Relaxed structures: W2MoReS8

In a sheet of W2MoReS8, a fraction x of the S atoms was replaced by Se. Every composition used one cell of 12 atoms with 8 of these sites, and the atoms and the in-plane lattice relaxed.

A sheet of W2MoReS8, relaxed in PBEsol:
12
Lattice="3.1452 0 0 0 10.827 0 0 0 16.1798" pbc="T T F"
S 0 1.821 6.527
S 1.573 4.532 6.501
S 0 7.189 6.546
S 1.573 9.922 6.522
W 1.573 2.742 8.091
Re 0 5.374 8.091
Mo 1.573 8.117 8.091
W 0 10.824 8.091
S 0 7.189 9.637
S 0 1.821 9.655
S 1.573 4.532 9.681
S 1.573 9.922 9.661

A sheet of W2MoReSeS7, spin-polarized, relaxed in PBEsol:
12
Lattice="3.1786 0 0 0 10.9104 0 0 0 16.2231" pbc="T T F"
S 0 1.831 6.52
S 1.589 4.574 6.538
S 1.589 10.004 6.525
S 0 7.239 6.618
W 0 0.004 8.081
W 1.589 2.745 8.079
Re 0 5.38 8.107
Mo 1.589 8.22 8.113
S 0 1.83 9.634
S 1.589 4.532 9.661
S 1.589 10.04 9.654
Se 0 7.246 9.808

A sheet of W2MoReSe4S4, spin-polarized, relaxed in PBEsol:
12
Lattice="3.2231 0 0 0 11.0073 0 0 0 16.2929" pbc="T T F"
Se 0 1.859 6.43
Se 0 7.308 6.433
S 1.612 4.622 6.645
S 1.612 10.088 6.62
Re 0 5.469 8.146
Mo 1.612 8.244 8.135
W 0 11.004 8.139
W 1.612 2.78 8.155
S 0 7.315 9.636
S 0 1.843 9.665
Se 1.612 4.602 9.896
Se 1.612 10.081 9.857

A sheet of W2MoReSe7S, relaxed in PBEsol:
12
Lattice="3.2377 0 0 0 11.1848 0 0 0 16.3627" pbc="T T F"
Se 0 1.88 6.441
Se 1.619 4.719 6.498
Se 1.619 10.19 6.499
S 0 7.447 6.648
W 0 0.019 8.148
W 1.619 2.791 8.143
Re 0 5.667 8.177
Mo 1.619 8.299 8.186
Se 0 1.883 9.848
Se 1.619 4.678 9.836
Se 1.619 10.234 9.817
Se 0 7.437 9.935

A sheet of W2MoReSe8, spin-polarized, relaxed in PBEsol:
12
Lattice="3.286 0 0 0 11.2551 0 0 0 16.386" pbc="T T F"
Se 0 1.888 6.524
Se 1.643 4.715 6.517
Se 0 7.478 6.546
Se 1.643 10.315 6.515
W 1.643 2.842 8.193
Re 0 5.583 8.193
Mo 1.643 8.446 8.193
W 0 11.247 8.193
Se 0 7.478 9.84
Se 0 1.888 9.862
Se 1.643 4.715 9.869
Se 1.643 10.315 9.87
